Relaxed structures: Ga5P4As

In Ga5P4As, one Ga atom in 15 (site 2 of 5) was replaced by Mg or Ge. All runs used one cell of 30 atoms, in which the atoms and the lattice relaxed.

Ga5P4As (Cm), relaxed in LDA (VASP):
{"group": "Cm", "cell": {"a": 6.66, "b": 3.845, "c": 15.861, "beta": 98.04}, "sites": [["As", "2a", 0.25, 0, 0.7496], ["Ga", "2a", 0.0008, 0, 0.0023], ["Ga", "2a", 0.1018, 0.5, 0.805], ["Ga", "2a", 0.1985, 0, 0.5953], ["Ga", "2a", 0.2991, 0.5, 0.3977], ["Ga", "2a", 0.3998, 0, 0.2], ["P", "2a", 0.0502, 0, 0.1512], ["P", "2a", 0.1512, 0.5, 0.9535], ["P", "2a", 0.3489, 0.5, 0.5467], ["P", "2a", 0.4495, 0, 0.3489]]}

Mg substituting for Ga (site 2 of 5) in Ga5P4As (Cm), 1 in 15, relaxed in LDA (VASP):
30
Lattice="0.0001 6.6813 -0.0007 5.7864 3.3408 -0.0014 -1.9259 -1.1119 -15.7884" pbc="T T T"
P 1.931 1.133 -15.041
P 0.018 4.447 -15.041
P 3.844 4.447 -15.05
Ga 1.931 1.123 -12.72
Ga 0.009 4.451 -12.72
Ga 3.852 4.451 -12.733
As -0.002 0.004 -11.832
As 1.935 3.344 -11.812
As 3.86 6.678 -11.834
Ga -0.006 0.005 -9.397
Ga 1.938 3.346 -9.383
Ga 3.859 6.674 -9.398
P 0.013 2.234 -8.645
P 1.918 5.578 -8.645
P 3.861 8.894 -8.646
Ga 0.002 2.228 -6.286
Ga 1.928 5.571 -6.286
Ga 3.86 8.906 -6.287
P 3.858 4.455 -5.628
P 1.93 1.115 -5.501
P 0.002 4.454 -5.501
Mg 3.859 4.455 -3.167
Ga 1.929 1.115 -3.128
Ga 0.001 4.454 -3.128
P 1.849 3.294 -2.358
P 0.084 6.634 -2.358
P 3.858 6.778 -2.358
Ga 1.906 3.328 -0.044
Ga 0.022 6.666 -0.044
Ga 3.856 6.708 -0.044

Ge substituting for Ga (site 2 of 5) in Ga5P4As (Cm), 1 in 15, relaxed in LDA (VASP):
30
Lattice="-0.0001 6.6874 -0.0012 5.7913 3.3436 -0.0024 -1.9257 -1.1118 -15.6445" pbc="T T T"
P 1.934 1.118 -14.931
P 0.005 4.46 -14.931
P 3.863 4.459 -14.93
Ga 1.933 1.117 -12.592
Ga 0.003 4.459 -12.592
Ga 3.861 4.458 -12.591
As 1.931 3.344 -11.728
As 0.003 6.688 -11.731
As 3.863 6.69 -11.732
Ga 1.933 3.345 -9.303
Ga 0.004 6.689 -9.306
Ga 3.865 6.69 -9.307
P -0.001 2.229 -8.551
P 3.865 2.236 -8.552
P 1.939 5.573 -8.552
Ga 0.009 2.235 -6.213
Ga 1.929 5.578 -6.213
Ga 3.865 8.913 -6.214
P 1.934 1.117 -5.473
P 0.004 4.46 -5.473
P 3.866 4.461 -5.456
Ga 1.93 1.116 -3.151
Ga 0.001 4.457 -3.151
Ge 3.86 4.458 -3.081
P 1.882 3.316 -2.373
P 0.047 6.661 -2.377
P 3.861 6.741 -2.378
Ga 1.928 3.342 -0.032
Ga 0 6.687 -0.035
Ga 3.86 6.688 -0.036
